Crystal record: Nb5Sn3C (P63/mcm)

This crystal was built from Zr5Al3C (P63/mcm) by replacing Zr by Nb, then replacing Al by Sn.

How was it computed?
r2SCAN: meta-GGA DFT (VASP), gave the structure
PBEsol: plane-wave DFT (GPAW), relaxed for itself
SevenNet-0: machine-learned potential, relaxed for itself

Computing times, on virtual CPUs of a shared Intel Xeon server
Method | k-points | One run
r2SCAN (VASP) | 5×5×6 | not given
r2SCAN (GPAW) | 5×5×6 | 24 min on 8 CPUs
PBEsol (GPAW) | 5×5×6 | 2.8 min on 8 CPUs
MS0 (VASP) | 5×5×6 | not given
SevenNet-0 | n/a | under 1 s on 1 CPU
One run is the wall time to compute the 18-atom cell from scratch, at fixed geometry with those k-points, plus any analysis of its bands, orbitals and charges, which differs between methods.

The formation energy's elemental references include diamond-cubic C. The density of states is a broadened average over interpolated bands, and can be 20% or more from the value at the Fermi level itself.

Where are the atoms?
The crystal is hexagonal (P63/mcm). Its primitive cell in POSCAR format:
Nb5Sn3C
1.0
8.0891 0 0
-4.0446 7.0054 0
0 0 5.6239
C Sn Nb
2 6 10
Direct
0 0 0
0 0 0.5
0.5933 0 0.25
0.4067 0 0.75
0.5933 0.5933 0.75
0.4067 0.4067 0.25
0 0.5933 0.25
0 0.4067 0.75
0.3333 0.6667 0
0.6667 0.3333 0
0.6667 0.3333 0.5
0.3333 0.6667 0.5
0.215 0 0.25
0.785 0 0.75
0.215 0.215 0.75
0.785 0.785 0.25
0 0.215 0.25
0 0.785 0.75

What does the calculation predict?
Formation energy (eV/atom): r2SCAN gives −0.300, PBEsol gives −0.334, SevenNet-0 gives −0.255
Volume per atom (Å³): r2SCAN gives 17.71, PBEsol gives 17.22, SevenNet-0 gives 18.02
Bulk modulus (GPa): SevenNet-0 gives 125
Density of states within 0.4 eV of E_F (states/eV per atom): r2SCAN gives 0.56, PBEsol gives 0.59

It has no band gap in r2SCAN, and the states at the Fermi level are mainly Nb d.

What is known of its stability?
At 0 K, SevenNet-0 finds no imaginary vibration in a supercell of 36 atoms.